Relaxed structures: HfTiSe4

In a sheet of HfTiSe4, a fraction x of the Hf atoms was replaced by Zr. Every composition used one cell of 12 atoms with 2 of these sites, and the atoms and the in-plane lattice relaxed.

A sheet of HfTiSe4, relaxed in HSE06 (VASP):
12
Lattice="6.3309 3.6546 0 -6.3309 3.6546 0 0 0 16.1665" pbc="T T F"
Se -1.119 1.827 6.532
Se -1.119 5.482 6.532
Se -4.157 3.655 6.572
Se 2.174 3.655 6.572
Hf 0 0 8.083
Ti -3.165 1.827 8.083
Ti 3.165 1.827 8.083
Hf 0 3.655 8.083
Se 1.119 1.827 9.635
Se -2.174 3.655 9.594
Se 4.157 3.655 9.594
Se 1.119 5.482 9.635

A sheet of HfTiSe4, relaxed in PBEsol (Quantum ESPRESSO):
12
Lattice="6.2182 3.5848 0 -6.2182 3.5848 0 0 0 16.1665" pbc="T T F"
Se -1.1 1.792 6.494
Se -4.083 3.585 6.545
Se 2.135 3.585 6.545
Se -1.1 5.377 6.494
Hf 0 0 8.083
Ti -3.109 1.792 8.083
Ti 3.109 1.792 8.083
Hf 0 3.585 8.083
Se -2.135 3.585 9.621
Se 4.083 3.585 9.621
Se 1.1 1.792 9.673
Se 1.1 5.377 9.673

A sheet of HfZrTi2Se8, relaxed in HSE06 (VASP):
12
Lattice="6.3495 3.6643 0 -6.3495 3.6643 0 0 0 16.1823" pbc="T T F"
Se -1.132 1.846 6.536
Se -1.132 5.482 6.536
Se -4.152 3.664 6.577
Se 2.18 3.664 6.583
Zr 0 0 8.091
Ti -3.175 1.832 8.091
Ti 3.175 1.832 8.091
Hf 0 3.664 8.091
Se 1.132 1.846 9.646
Se -2.18 3.664 9.6
Se 4.152 3.664 9.605
Se 1.132 5.482 9.646

A sheet of HfZrTi2Se8, relaxed in PBEsol (Quantum ESPRESSO):
12
Lattice="6.2304 3.5904 0 -6.2304 3.5904 0 0 0 16.1823" pbc="T T F"
Se -1.112 1.808 6.498
Se -4.076 3.59 6.549
Se -1.112 5.372 6.498
Se 2.138 3.59 6.554
Zr 0 0 8.091
Ti -3.115 1.795 8.091
Ti 3.115 1.795 8.091
Hf 0 3.59 8.091
Se -2.138 3.59 9.628
Se 4.076 3.59 9.633
Se 1.112 1.808 9.685
Se 1.112 5.372 9.685

A sheet of ZrTiSe4, relaxed in HSE06 (VASP):
12
Lattice="6.3681 3.6733 0 -6.3681 3.6733 0 0 0 16.1853" pbc="T T F"
Se -1.145 1.837 6.534
Se -1.145 5.51 6.534
Se -4.165 3.673 6.581
Se 2.203 3.673 6.581
Zr 0 0 8.093
Ti -3.184 1.837 8.093
Ti 3.184 1.837 8.093
Zr 0 3.673 8.093
Se -2.203 3.673 9.604
Se 4.165 3.673 9.604
Se 1.145 1.837 9.651
Se 1.145 5.51 9.651

A sheet of ZrTiSe4, relaxed in r2SCAN (VASP):
12
Lattice="6.4086 3.6973 0 -6.4086 3.6973 0 0 0 16.1853" pbc="T T F"
Se -1.147 1.849 6.534
Se -1.147 5.546 6.534
Se -4.196 3.697 6.581
Se 2.213 3.697 6.581
Zr 0 0 8.093
Ti -3.204 1.849 8.093
Ti 3.204 1.849 8.093
Zr 0 3.697 8.093
Se -2.213 3.697 9.604
Se 4.196 3.697 9.604
Se 1.147 1.849 9.651
Se 1.147 5.546 9.651
